Relaxed structures: Mg2Zn

Films of Mg2Zn with (10-10) faces were cut to different thicknesses. Each has the bulk's composition, and bare surfaces. Indices refer to the conventional cell of the ordered crystal (P-62m). On the hexagonal axes of the simpler crystal in which Mg and Zn aren't told apart, (10-10) is of the type {11-20}. The in-plane lattice was held at the bulk's, and all atoms relaxed.

The (10-10) surface of Mg2Zn (P-62m), 4.6 Å film, relaxed in PBE (VASP):
6
Lattice="5.3503 0 0 0 4.7629 0 0 0 16.2428" pbc="T T F"
Mg 3.669 0 6.45
Zn 5.263 2.381 6.804
Mg 0.914 0 8.121
Mg 2.624 2.381 8.121
Zn 5.263 2.381 9.438
Mg 3.669 0 9.792

The (10-10) surface of Mg2Zn (P-62m), 9.3 Å film, relaxed in PBE (VASP):
12
Lattice="5.3503 0 0 0 4.7629 0 0 0 20.8715" pbc="T T F"
Mg 3.673 0 6.499
Zn 5.158 2.381 7.012
Mg 0.895 0 7.992
Mg 2.594 2.381 8.18
Mg 3.706 0 9.737
Zn 0.024 2.381 9.719
Mg 1.031 0 11.134
Zn 2.699 2.381 11.152
Mg 5.269 2.381 12.692
Mg 3.57 0 12.879
Zn 2.483 2.381 13.859
Mg 0.998 0 14.373

The (10-10) surface of Mg2Zn (P-62m), 13.9 Å film, relaxed in PBE (VASP):
18
Lattice="5.3503 0 0 0 4.7629 0 0 0 25.5003" pbc="T T F"
Mg 3.605 0 6.523
Zn 5.048 2.381 7.078
Mg 0.836 0 7.947
Mg 2.507 2.381 8.264
Mg 3.697 0 9.704
Zn 5.315 2.381 9.772
Mg 1.064 0 11.083
Zn 2.796 2.381 11.287
Mg 3.615 0 12.75
Mg 0.149 2.381 12.75
Zn 2.796 2.381 14.213
Mg 1.064 0 14.417
Zn 5.315 2.381 15.728
Mg 3.697 0 15.797
Mg 2.507 2.381 17.236
Mg 0.836 0 17.553
Zn 5.048 2.381 18.423
Mg 3.605 0 18.977

The (10-10) surface of Mg2Zn (P-62m), 18.5 Å film, relaxed in PBE (VASP):
24
Lattice="5.3503 0 0 0 4.7629 0 0 0 30.1291" pbc="T T F"
Mg 3.531 0 6.478
Zn 4.971 2.381 7.071
Mg 0.774 0 7.907
Mg 2.436 2.381 8.23
Mg 3.656 0 9.663
Zn 5.261 2.381 9.779
Mg 1.027 0 11.052
Zn 2.789 2.381 11.28
Mg 3.613 0 12.705
Mg 0.139 2.381 12.755
Zn 2.827 2.381 14.257
Mg 1.077 0 14.37
Mg 3.752 0 15.759
Zn 0.152 2.381 15.872
Mg 0.938 0 17.424
Mg 2.814 2.381 17.374
Zn 0.114 2.381 18.849
Mg 3.702 0 19.078
Zn 2.586 2.381 20.35
Mg 0.981 0 20.466
Mg 5.111 2.381 21.899
Mg 3.449 0 22.222
Zn 2.296 2.381 23.059
Mg 0.856 0 23.651
